Relaxed structures: Nb4CNS2

Films of Nb4CNS2 with (11-20) faces were cut to different thicknesses. Each has the bulk's composition, and bare surfaces. The in-plane lattice was held at the bulk's, and all atoms relaxed.

The (11-20) surface of Nb4CNS2 (P-3m1), 5.0 Å film, relaxed in PBE (Quantum ESPRESSO):
24
Lattice="11.4967 0 0 0 5.7529 0 0 0 16.3215" pbc="T T F"
S 2.81 0.738 6.276
S 8.687 5.015 6.276
N 0 2.876 6.641
C 5.748 2.876 6.639
Nb 6.922 1.123 6.784
Nb 10.398 1.167 6.815
Nb 1.099 4.586 6.815
Nb 4.575 4.629 6.784
N 0 0 8.161
C 5.748 0 8.161
Nb 1.278 1.857 8.161
Nb 4.51 1.874 8.161
S 8.613 2.059 8.161
S 2.884 3.694 8.161
Nb 6.987 3.879 8.161
Nb 10.218 3.896 8.161
Nb 6.922 1.123 9.538
Nb 10.398 1.167 9.506
Nb 1.099 4.586 9.506
Nb 4.575 4.629 9.538
N 0 2.876 9.68
C 5.748 2.876 9.682
S 2.81 0.738 10.045
S 8.687 5.015 10.045

The (11-20) surface of Nb4CNS2 (P-3m1), 6.6 Å film, relaxed in PBE (Quantum ESPRESSO):
32
Lattice="11.4967 0 0 0 5.7529 0 0 0 17.9823" pbc="T T F"
S 2.777 0.762 6.255
S 8.72 4.991 6.255
C 5.748 2.876 6.552
Nb 6.868 1.081 6.74
N 0 2.876 6.686
Nb 4.629 4.672 6.74
Nb 10.383 1.163 6.879
Nb 1.114 4.59 6.879
N 0 0 8.18
C 5.748 0 8.192
Nb 1.267 1.859 8.214
Nb 4.58 1.909 8.193
S 8.58 2.003 8.177
S 2.916 3.75 8.177
Nb 6.916 3.844 8.193
Nb 10.23 3.894 8.214
S 2.916 0.874 9.805
Nb 6.916 0.967 9.789
Nb 10.23 1.018 9.768
N 0 2.876 9.802
C 5.748 2.876 9.791
Nb 1.267 4.735 9.768
Nb 4.58 4.786 9.789
S 8.58 4.879 9.805
Nb 1.114 1.713 11.103
Nb 10.383 4.04 11.103
Nb 4.629 1.795 11.242
Nb 6.868 3.957 11.242
N 0 0 11.296
C 5.748 0 11.43
S 8.72 2.115 11.728
S 2.777 3.638 11.728

The (11-20) surface of Nb4CNS2 (P-3m1), 8.3 Å film, relaxed in PBE (Quantum ESPRESSO):
40
Lattice="11.4967 0 0 0 5.7529 0 0 0 19.643" pbc="T T F"
S 2.813 0.798 6.305
S 8.684 4.955 6.305
N 0 2.876 6.504
C 5.748 2.876 6.601
Nb 6.892 1.099 6.787
Nb 10.427 1.16 6.799
Nb 1.069 4.593 6.799
Nb 4.605 4.653 6.787
N 0 0 8.173
C 5.748 0 8.195
Nb 1.123 1.941 8.179
Nb 4.568 1.906 8.209
S 8.627 1.958 8.164
S 2.87 3.795 8.164
Nb 6.929 3.847 8.209
Nb 10.373 3.812 8.179
S 2.816 0.896 9.822
Nb 6.885 0.96 9.822
Nb 10.361 1.013 9.822
N 0 2.876 9.822
C 5.748 2.876 9.822
Nb 1.135 4.74 9.822
Nb 4.612 4.793 9.822
S 8.681 4.857 9.822
C 5.748 0 11.448
Nb 4.568 1.906 11.434
Nb 6.929 3.847 11.434
N 0 0 11.47
Nb 1.123 1.941 11.464
S 8.627 1.958 11.479
S 2.87 3.795 11.479
Nb 10.373 3.812 11.464
Nb 10.427 1.16 12.844
Nb 1.069 4.593 12.844
Nb 6.892 1.099 12.856
Nb 4.605 4.653 12.856
C 5.748 2.876 13.042
N 0 2.876 13.139
S 2.813 0.798 13.338
S 8.684 4.955 13.338
